Relaxed structures: LiAg3Cl4

Films of LiAg3Cl4 with (100) faces were cut to different thicknesses. Each has the bulk's composition, and bare surfaces. The in-plane lattice was held at the bulk's, and all atoms relaxed.

LiAg3Cl4 (I-42m), relaxed in r2SCAN:
{"group": "I-42m", "cell": {"a": 5.877, "c": 11.571}, "sites": [["Ag", "2b", 0, 0, 0.5], ["Ag", "4d", 0, 0.5, 0.25], ["Cl", "8i", 0.2329, 0.2329, 0.8831], ["Li", "2a", 0, 0, 0]]}

The (100) surface of LiAg3Cl4 (I-42m), 5.8 Å film, relaxed in HSE06:
16
Lattice="5.9139 0 0 0 11.7622 0 0 0 18.6197" pbc="T T F"
Cl 1.845 4.279 6.336
Cl 4.069 7.483 6.336
Li 2.957 5.881 7.526
Ag 5.861 4.035 7.685
Ag 0.053 7.727 7.685
Ag 2.957 0 8.69
Cl 1.137 1.477 9.3
Cl 4.094 4.404 9.32
Cl 1.819 7.358 9.32
Cl 4.776 10.285 9.3
Ag 0 5.881 9.93
Ag 2.904 1.846 10.935
Ag 3.01 9.916 10.935
Li 0 0 11.093
Cl 4.802 1.602 12.284
Cl 1.112 10.161 12.284

The (100) surface of LiAg3Cl4 (I-42m), 5.8 Å film, relaxed in PBEsol:
16
Lattice="5.7818 0 0 0 11.4881 0 0 0 18.6197" pbc="T T F"
Cl 1.738 4.263 6.437
Cl 4.044 7.225 6.437
Li 2.891 5.744 7.747
Ag 5.704 4.137 7.849
Ag 0.078 7.351 7.849
Ag 2.891 0 8.526
Cl 1.096 1.481 9.1
Cl 4.685 10.008 9.1
Cl 3.987 4.263 9.52
Cl 1.795 7.225 9.52
Ag 0 5.744 10.094
Ag 2.813 1.607 10.771
Ag 2.969 9.881 10.771
Li 0 0 10.872
Cl 4.629 1.481 12.183
Cl 1.153 10.007 12.183

The (100) surface of LiAg3Cl4 (I-42m), 5.8 Å film, relaxed in r2SCAN:
16
Lattice="5.8751 0 0 0 11.5815 0 0 0 18.6197" pbc="T T F"
Cl 1.769 4.32 6.471
Cl 4.106 7.262 6.471
Li 2.938 5.791 7.773
Ag 5.777 4.106 7.863
Ag 0.098 7.476 7.863
Ag 2.938 0 8.512
Cl 1.081 1.475 9.08
Cl 4.794 10.106 9.08
Cl 4.019 4.315 9.54
Cl 1.856 7.266 9.54
Ag 0 5.791 10.108
Li 0 0 10.847
Ag 2.84 1.685 10.757
Ag 3.035 9.897 10.757
Cl 4.707 1.471 12.149
Cl 1.169 10.111 12.149

The (100) surface of LiAg3Cl4 (I-42m), 8.7 Å film, relaxed in HSE06:
24
Lattice="5.9139 0 0 0 11.7622 0 0 0 21.5105" pbc="T T F"
Cl 1.957 4.197 6.278
Cl 3.957 7.565 6.278
Li 2.957 5.881 7.409
Ag 0.079 4.206 7.654
Ag 5.835 7.556 7.654
Ag 2.957 0 9.054
Cl 4.221 4.556 9.228
Cl 1.693 7.207 9.228
Cl 1.164 1.51 9.34
Cl 4.75 10.252 9.34
Li 0 0 10.755
Ag 2.957 2.794 10.755
Ag 0 5.881 10.755
Ag 2.957 8.968 10.755
Cl 4.75 1.51 12.171
Cl 1.164 10.252 12.171
Cl 1.693 4.556 12.282
Cl 4.221 7.207 12.282
Ag 2.957 0 12.456
Ag 5.835 4.206 13.857
Ag 0.079 7.556 13.857
Li 2.957 5.881 14.102
Cl 3.957 4.197 15.233
Cl 1.957 7.565 15.233

The (100) surface of LiAg3Cl4 (I-42m), 8.7 Å film, relaxed in PBEsol:
24
Lattice="5.7818 0 0 0 11.4881 0 0 0 21.5105" pbc="T T F"
Cl 1.812 4.144 6.493
Cl 3.97 7.345 6.493
Li 2.891 5.744 7.653
Ag 0.086 4.267 7.998
Ag 5.695 7.221 7.998
Ag 2.891 0 9.229
Cl 1.077 1.483 9.242
Cl 4.704 10.005 9.242
Cl 4.024 4.351 9.442
Cl 1.758 7.138 9.442
Li 0 0 10.755
Ag 2.891 2.42 10.755
Ag 0 5.744 10.755
Ag 2.891 9.068 10.755
Cl 1.758 4.351 12.068
Cl 4.024 7.138 12.068
Ag 2.891 0 12.282
Cl 4.704 1.483 12.269
Cl 1.077 10.005 12.269
Ag 5.695 4.267 13.513
Ag 0.086 7.221 13.513
Li 2.891 5.744 13.857
Cl 3.97 4.144 15.018
Cl 1.812 7.345 15.018

The (100) surface of LiAg3Cl4 (I-42m), 8.7 Å film, relaxed in r2SCAN:
24
Lattice="5.8751 0 0 0 11.5815 0 0 0 21.5105" pbc="T T F"
Cl 1.879 4.177 6.428
Cl 3.996 7.404 6.428
Li 2.938 5.791 7.601
Ag 0.081 4.273 7.894
Ag 5.795 7.309 7.894
Ag 2.938 0 9.172
Cl 1.086 1.483 9.254
Cl 4.789 10.098 9.254
Cl 4.103 4.406 9.384
Cl 1.773 7.176 9.384
Li 0 0 10.755
Ag 2.938 2.478 10.755
Ag 0 5.791 10.755
Ag 2.938 9.104 10.755
Cl 1.773 4.406 12.127
Cl 4.103 7.176 12.127
Ag 2.938 0 12.339
Cl 4.789 1.483 12.257
Cl 1.086 10.098 12.257
Ag 5.795 4.273 13.617
Ag 0.081 7.309 13.617
Li 2.938 5.791 13.91
Cl 3.996 4.177 15.083
Cl 1.879 7.404 15.083

The (100) surface of LiAg3Cl4 (I-42m), 11.6 Å film, relaxed in HSE06:
32
Lattice="5.9139 0 0 0 11.7622 0 0 0 24.4013" pbc="T T F"
Cl 1.954 4.164 6.246
Cl 3.96 7.599 6.246
Li 2.957 5.881 7.318
Ag 0.094 4.154 7.65
Ag 5.82 7.608 7.65
Ag 2.957 0 9.041
Cl 4.198 4.56 9.175
Cl 1.716 7.202 9.175
Cl 1.119 1.477 9.323
Cl 4.795 10.285 9.323
Ag 0 5.881 10.636
Ag 2.852 2.87 10.669
Ag 3.062 8.892 10.669
Li 0 0 10.807
Cl 4.469 1.394 12.105
Cl 1.445 10.368 12.105
Cl 1.512 4.487 12.296
Cl 4.402 7.275 12.296
Li 2.957 5.881 13.594
Ag 5.809 3.011 13.732
Ag 0.105 8.751 13.732
Ag 2.957 0 13.765
Cl 4.076 4.404 15.078
Cl 1.838 7.358 15.078
Cl 1.241 1.321 15.226
Cl 4.673 10.441 15.226
Ag 0 5.881 15.361
Ag 3.051 1.727 16.752
Ag 2.863 10.035 16.752
Li 0 0 17.083
Cl 4.911 1.718 18.155
Cl 1.003 10.045 18.155

The (100) surface of LiAg3Cl4 (I-42m), 11.6 Å film, relaxed in PBEsol:
32
Lattice="5.7818 0 0 0 11.4881 0 0 0 24.4013" pbc="T T F"
Cl 1.761 4.173 6.398
Cl 4.021 7.315 6.398
Li 2.891 5.744 7.561
Ag 0.028 4.243 7.898
Ag 5.754 7.245 7.898
Ag 2.891 0 9.332
Cl 3.95 4.29 9.348
Cl 1.831 7.198 9.348
Cl 1.028 1.429 9.359
Cl 4.753 10.059 9.359
Ag 0 5.744 10.367
Ag 2.785 2.491 10.815
Ag 2.997 8.997 10.815
Li 0 0 10.947
Cl 1.486 4.403 12.071
Cl 4.295 7.085 12.071
Cl 4.377 1.341 12.33
Cl 1.405 10.147 12.33
Li 2.891 5.744 13.455
Ag 5.676 3.253 13.587
Ag 0.106 8.235 13.587
Ag 2.891 0 14.034
Cl 3.919 4.315 15.042
Cl 1.863 7.173 15.042
Cl 1.059 1.454 15.054
Ag 0 5.744 15.07
Cl 4.722 10.034 15.054
Ag 2.919 1.501 16.503
Ag 2.863 9.987 16.503
Li 0 0 16.841
Cl 4.652 1.571 18.003
Cl 1.13 9.917 18.003

The (100) surface of LiAg3Cl4 (I-42m), 11.6 Å film, relaxed in r2SCAN:
32
Lattice="5.8751 0 0 0 11.5815 0 0 0 24.4013" pbc="T T F"
Cl 1.805 4.23 6.354
Cl 4.07 7.352 6.354
Li 2.938 5.791 7.53
Ag 0.02 4.243 7.84
Ag 5.855 7.339 7.84
Ag 2.938 0 9.251
Cl 1.037 1.448 9.32
Cl 4.012 4.339 9.314
Cl 1.863 7.243 9.314
Cl 4.838 10.134 9.32
Ag 0 5.791 10.355
Ag 2.781 2.561 10.821
Ag 3.094 9.021 10.821
Li 0 0 10.878
Cl 1.506 4.485 12.142
Cl 4.369 7.097 12.142
Cl 4.444 1.306 12.26
Cl 1.431 10.276 12.26
Li 2.938 5.791 13.523
Ag 5.719 3.23 13.581
Ag 0.156 8.351 13.581
Ag 2.938 0 14.046
Cl 1.074 1.452 15.087
Cl 3.975 4.343 15.082
Cl 1.9 7.239 15.082
Cl 4.801 10.13 15.087
Ag 0 5.791 15.151
Ag 2.957 1.548 16.562
Ag 2.918 10.034 16.562
Li 0 0 16.871
Cl 4.743 1.561 18.047
Cl 1.132 10.021 18.047

The (100) surface of LiAg3Cl4 (I-42m), 14.5 Å film, relaxed in HSE06:
40
Lattice="5.9139 0 0 0 11.7622 0 0 0 27.2921" pbc="T T F"
Cl 2.007 4.137 6.215
Cl 3.907 7.625 6.215
Li 2.957 5.881 7.294
Ag 0.118 4.16 7.583
Ag 5.796 7.603 7.583
Ag 2.957 0 9.012
Cl 4.265 4.609 9.147
Cl 1.649 7.153 9.147
Cl 1.127 1.486 9.282
Cl 4.787 10.276 9.282
Ag 2.895 2.899 10.562
Ag 3.018 8.863 10.562
Li 0 0 10.748
Ag 0 5.881 10.772
Cl 4.491 1.397 12.052
Cl 1.423 10.365 12.052
Cl 1.604 4.468 12.273
Cl 4.31 7.294 12.273
Ag 2.957 0 13.646
Ag 0 2.936 13.646
Li 2.957 5.881 13.646
Ag 0 8.826 13.646
Cl 4.31 4.468 15.019
Cl 1.604 7.294 15.019
Cl 1.423 1.397 15.24
Cl 4.491 10.365 15.24
Li 0 0 16.544
Ag 0 5.881 16.521
Ag 3.018 2.899 16.73
Ag 2.895 8.863 16.73
Cl 4.787 1.486 18.01
Cl 1.127 10.276 18.01
Cl 1.649 4.609 18.145
Cl 4.265 7.153 18.145
Ag 2.957 0 18.28
Ag 5.796 4.16 19.709
Ag 0.118 7.603 19.709
Li 2.957 5.881 19.998
Cl 3.907 4.137 21.077
Cl 2.007 7.625 21.077

The (100) surface of LiAg3Cl4 (I-42m), 14.5 Å film, relaxed in PBEsol:
40
Lattice="5.7818 0 0 0 11.4881 0 0 0 27.2921" pbc="T T F"
Cl 1.773 4.161 6.484
Cl 4.009 7.328 6.484
Li 2.891 5.744 7.639
Ag 0.045 4.257 7.989
Ag 5.737 7.231 7.989
Ag 2.891 0 9.303
Cl 1.039 1.436 9.295
Cl 4.742 10.052 9.295
Cl 3.966 4.321 9.431
Cl 1.815 7.168 9.431
Ag 0 5.744 10.515
Li 0 0 10.834
Ag 2.704 2.516 10.819
Ag 3.078 8.972 10.819
Cl 4.46 1.395 12.214
Cl 1.541 4.41 12.185
Cl 4.24 7.078 12.185
Cl 1.322 10.093 12.214
Ag 2.891 0 13.646
Ag 0 3.102 13.646
Li 2.891 5.744 13.646
Ag 0 8.386 13.646
Cl 1.322 1.395 15.078
Cl 4.24 4.41 15.107
Cl 1.541 7.078 15.107
Cl 4.46 10.093 15.078
Li 0 0 16.459
Ag 3.078 2.516 16.473
Ag 2.704 8.972 16.473
Ag 0 5.744 16.777
Cl 1.815 4.321 17.861
Cl 3.966 7.168 17.861
Ag 2.891 0 17.989
Cl 4.742 1.436 17.997
Cl 1.039 10.052 17.997
Ag 5.737 4.257 19.303
Ag 0.045 7.231 19.303
Li 2.891 5.744 19.653
Cl 4.009 4.161 20.809
Cl 1.773 7.328 20.809

The (100) surface of LiAg3Cl4 (I-42m), 14.5 Å film, relaxed in r2SCAN:
40
Lattice="5.8751 0 0 0 11.5815 0 0 0 27.2921" pbc="T T F"
Cl 1.826 4.214 6.404
Cl 4.049 7.368 6.404
Li 2.938 5.791 7.575
Ag 0.043 4.266 7.894
Ag 5.832 7.315 7.894
Ag 2.938 0 9.154
Cl 1.052 1.452 9.216
Cl 4.824 10.13 9.216
Cl 4.04 4.378 9.367
Cl 1.835 7.203 9.367
Ag 0 5.791 10.516
Li 0 0 10.729
Ag 2.714 2.588 10.775
Ag 3.161 8.994 10.775
Cl 4.524 1.355 12.119
Cl 1.351 10.227 12.119
Cl 1.562 4.45 12.226
Cl 4.313 7.131 12.226
Ag 2.938 0 13.646
Ag 0 3.013 13.646
Li 2.938 5.791 13.646
Ag 0 8.569 13.646
Cl 4.313 4.45 15.066
Cl 1.562 7.131 15.066
Cl 1.351 1.355 15.173
Cl 4.524 10.227 15.173
Ag 3.161 2.588 16.517
Ag 2.714 8.994 16.517
Li 0 0 16.563
Ag 0 5.791 16.776
Cl 1.835 4.378 17.926
Cl 4.04 7.203 17.926
Ag 2.938 0 18.138
Cl 4.824 1.452 18.076
Cl 1.052 10.13 18.076
Ag 5.832 4.266 19.398
Ag 0.043 7.315 19.398
Li 2.938 5.791 19.717
Cl 4.049 4.214 20.888
Cl 1.826 7.368 20.888
